Relaxed structures: PdAu2Sn4

In PdAu2Sn4, a fraction x of the Pd atoms was replaced by Ni. Every composition used one cell of 14 atoms with 2 of these sites, and the atoms and the lattice relaxed.

PdAu2Sn4 (C2/m), relaxed in r2SCAN (VASP):
{"group": "C2/m", "cell": {"a": 7.704, "b": 4.445, "c": 9.768, "beta": 105.39}, "sites": [["Au", "4i", 0.0949, 0, 0.2925], ["Pd", "2a", 0, 0, 0], ["Sn", "4i", 0.1264, 0.5, 0.8775], ["Sn", "4i", 0.2025, 0, 0.6022]]}

PdAu2Sn4 (C2/m), relaxed in PBEsol (VASP):
{"group": "C2/m", "cell": {"a": 7.663, "b": 4.431, "c": 9.658, "beta": 105.52}, "sites": [["Au", "4i", 0.0949, 0, 0.292], ["Pd", "2a", 0, 0, 0], ["Sn", "4i", 0.1259, 0.5, 0.8769], ["Sn", "4i", 0.203, 0, 0.6033]]}

NiPdAu4Sn8 (C2/m), relaxed in PBEsol (VASP):
{"group": "C2/m", "cell": {"a": 18.639, "b": 4.377, "c": 7.642, "beta": 97.28}, "sites": [["Au", "4i", 0.1396, 0, 0.051], ["Au", "4i", 0.1462, 0.5, 0.5558], ["Ni", "2a", 0, 0, 0], ["Pd", "2d", 0, 0.5, 0.5], ["Sn", "4i", 0.0561, 0.5, 0.1801], ["Sn", "4i", 0.06, 0, 0.6943], ["Sn", "4i", 0.1975, 0, 0.3988], ["Sn", "4i", 0.1994, 0.5, 0.9049]]}

NiAu2Sn4 (C2/m), relaxed in r2SCAN (VASP):
{"group": "C2/m", "cell": {"a": 7.601, "b": 4.365, "c": 9.623, "beta": 105.33}, "sites": [["Au", "4i", 0.0915, 0, 0.2788], ["Ni", "2a", 0, 0, 0], ["Sn", "4i", 0.1309, 0.5, 0.891], ["Sn", "4i", 0.2006, 0, 0.6013]]}

NiAu2Sn4 (C2/m), relaxed in PBEsol (VASP):
{"group": "C2/m", "cell": {"a": 7.567, "b": 4.347, "c": 9.529, "beta": 105.36}, "sites": [["Au", "4i", 0.0922, 0, 0.2791], ["Ni", "2a", 0, 0, 0], ["Sn", "4i", 0.1303, 0.5, 0.8893], ["Sn", "4i", 0.2008, 0, 0.6027]]}
